Relaxed structures: TaW2N3

In TaW2N3, a fraction x of the N atoms was replaced by C. Every composition used one cell of 12 atoms with 6 of these sites, and the atoms and the lattice relaxed.

TaW2N3 (Pm), relaxed in r2SCAN (VASP):
{"group": "Pm", "cell": {"a": 2.884, "b": 2.889, "c": 7.646, "beta": 100.84}, "sites": [["N", "1a", 0.2211, 0, 0.4421], ["N", "1a", 0.5552, 0, 0.1111], ["N", "1a", 0.8898, 0, 0.7792], ["Ta", "1b", 0.3336, 0.5, 0.6664], ["W", "1b", 0.0019, 0.5, 0.0038], ["W", "1b", 0.6651, 0.5, 0.3308]]}

TaW2N3 (Pm), relaxed in PBEsol (GPAW):
{"group": "Pm", "cell": {"a": 2.868, "b": 2.87, "c": 7.602, "beta": 100.85}, "sites": [["N", "1a", 0.2209, 0, 0.4415], ["N", "1a", 0.5553, 0, 0.1109], ["N", "1a", 0.8902, 0, 0.7801], ["Ta", "1b", 0.3335, 0.5, 0.6664], ["W", "1b", 0.0018, 0.5, 0.0037], ["W", "1b", 0.6649, 0.5, 0.3307]]}

TaW2N3 (Pm), relaxed in rev-vdW-DF2 (VASP):
{"group": "Pm", "cell": {"a": 2.883, "b": 2.89, "c": 7.64, "beta": 100.85}, "sites": [["N", "1a", 0.2212, 0, 0.442], ["N", "1a", 0.5553, 0, 0.111], ["N", "1a", 0.8898, 0, 0.7792], ["Ta", "1b", 0.3335, 0.5, 0.6664], ["W", "1b", 0.002, 0.5, 0.004], ["W", "1b", 0.665, 0.5, 0.3307]]}

Ta2W4CN5 (Cm), relaxed in PBEsol (GPAW):
{"group": "Cm", "cell": {"a": 5.771, "b": 5.715, "c": 7.631, "beta": 100.89}, "sites": [["C", "2a", 0.0536, 0, 0.2146], ["N", "2a", 0.0546, 0.5, 0.2188], ["N", "2a", 0.2213, 0, 0.8885], ["N", "2a", 0.2234, 0.5, 0.8891], ["N", "2a", 0.3876, 0.5, 0.5601], ["N", "2a", 0.3925, 0, 0.5603], ["Ta", "4b", 0.3332, 0.2501, 0.3333], ["W", "4b", 0.1677, 0.2496, 0.6705], ["W", "4b", 0.4993, 0.2511, 0.9973]]}

Ta2W4CN5 (Cm), relaxed in rev-vdW-DF2 (VASP):
{"group": "Cm", "cell": {"a": 5.799, "b": 5.751, "c": 7.667, "beta": 100.89}, "sites": [["C", "2a", 0.0538, 0, 0.2152], ["N", "2a", 0.0548, 0.5, 0.2196], ["N", "2a", 0.2215, 0, 0.8885], ["N", "2a", 0.2232, 0.5, 0.8891], ["N", "2a", 0.3874, 0.5, 0.5595], ["N", "2a", 0.3924, 0, 0.5598], ["Ta", "4b", 0.3332, 0.2501, 0.3333], ["W", "4b", 0.1677, 0.2496, 0.6704], ["W", "4b", 0.4993, 0.2513, 0.9971]]}

Ta2W4C3N3 (Cm), relaxed in PBEsol (GPAW):
{"group": "Cm", "cell": {"a": 5.809, "b": 5.667, "c": 7.705, "beta": 100.85}, "sites": [["C", "2a", 0.0555, 0, 0.2143], ["C", "2a", 0.2243, 0.5, 0.8894], ["C", "2a", 0.3918, 0, 0.5595], ["N", "2a", 0.0522, 0.5, 0.2173], ["N", "2a", 0.2208, 0, 0.8909], ["N", "2a", 0.3881, 0.5, 0.5603], ["Ta", "4b", 0.3331, 0.2493, 0.3326], ["W", "4b", 0.1677, 0.2508, 0.6705], ["W", "4b", 0.4994, 0.2505, 0.9977]]}

Ta2W4C3N3 (Cm), relaxed in rev-vdW-DF2 (VASP):
{"group": "Cm", "cell": {"a": 5.836, "b": 5.7, "c": 7.742, "beta": 100.85}, "sites": [["C", "2a", 0.0556, 0, 0.2148], ["C", "2a", 0.2243, 0.5, 0.8894], ["C", "2a", 0.3917, 0, 0.5591], ["N", "2a", 0.0524, 0.5, 0.2179], ["N", "2a", 0.2208, 0, 0.8909], ["N", "2a", 0.388, 0.5, 0.5598], ["Ta", "4b", 0.3332, 0.2492, 0.3327], ["W", "4b", 0.1677, 0.2509, 0.6705], ["W", "4b", 0.4994, 0.2506, 0.9976]]}

Ta2W4C5N (Cm), relaxed in PBEsol (GPAW):
{"group": "Cm", "cell": {"a": 5.863, "b": 5.681, "c": 7.735, "beta": 100.91}, "sites": [["C", "2a", 0.0515, 0, 0.213], ["C", "2a", 0.0551, 0.5, 0.213], ["C", "2a", 0.2223, 0, 0.8893], ["C", "2a", 0.3894, 0, 0.5623], ["C", "2a", 0.3919, 0.5, 0.5623], ["N", "2a", 0.2227, 0.5, 0.8911], ["Ta", "4b", 0.3329, 0.25, 0.3317], ["W", "4b", 0.1677, 0.249, 0.6704], ["W", "4b", 0.4997, 0.2499, 0.999]]}

Ta2W4C5N (Cm), relaxed in rev-vdW-DF2 (VASP):
{"group": "Cm", "cell": {"a": 5.892, "b": 5.712, "c": 7.77, "beta": 100.92}, "sites": [["C", "2a", 0.0516, 0, 0.2135], ["C", "2a", 0.0552, 0.5, 0.2136], ["C", "2a", 0.2223, 0, 0.8892], ["C", "2a", 0.3892, 0, 0.5619], ["C", "2a", 0.3918, 0.5, 0.5618], ["N", "2a", 0.2227, 0.5, 0.8911], ["Ta", "4b", 0.3329, 0.25, 0.3319], ["W", "4b", 0.1676, 0.2489, 0.6702], ["W", "4b", 0.4997, 0.2499, 0.999]]}

TaW2C3 (Pm), relaxed in r2SCAN (VASP):
{"group": "Pm", "cell": {"a": 2.958, "b": 2.851, "c": 7.826, "beta": 100.87}, "sites": [["C", "1a", 0.1078, 0, 0.2153], ["C", "1a", 0.4446, 0, 0.8889], ["C", "1a", 0.781, 0, 0.5618], ["Ta", "1b", 0.6656, 0.5, 0.3316], ["W", "1b", 0.3353, 0.5, 0.6707], ["W", "1b", 0.9991, 0.5, 0.9983]]}

TaW2C3 (Pm), relaxed in PBEsol (GPAW):
{"group": "Pm", "cell": {"a": 2.939, "b": 2.84, "c": 7.772, "beta": 100.87}, "sites": [["C", "1a", 0.1076, 0, 0.2149], ["C", "1a", 0.4446, 0, 0.889], ["C", "1a", 0.7813, 0, 0.5623], ["Ta", "1b", 0.6657, 0.5, 0.3318], ["W", "1b", 0.3352, 0.5, 0.6706], ["W", "1b", 0.999, 0.5, 0.9982]]}

TaW2C3 (Pm), relaxed in rev-vdW-DF2 (VASP):
{"group": "Pm", "cell": {"a": 2.954, "b": 2.856, "c": 7.808, "beta": 100.87}, "sites": [["C", "1a", 0.1079, 0, 0.2154], ["C", "1a", 0.4446, 0, 0.889], ["C", "1a", 0.7811, 0, 0.5618], ["Ta", "1b", 0.6657, 0.5, 0.3318], ["W", "1b", 0.3352, 0.5, 0.6705], ["W", "1b", 0.9989, 0.5, 0.9981]]}
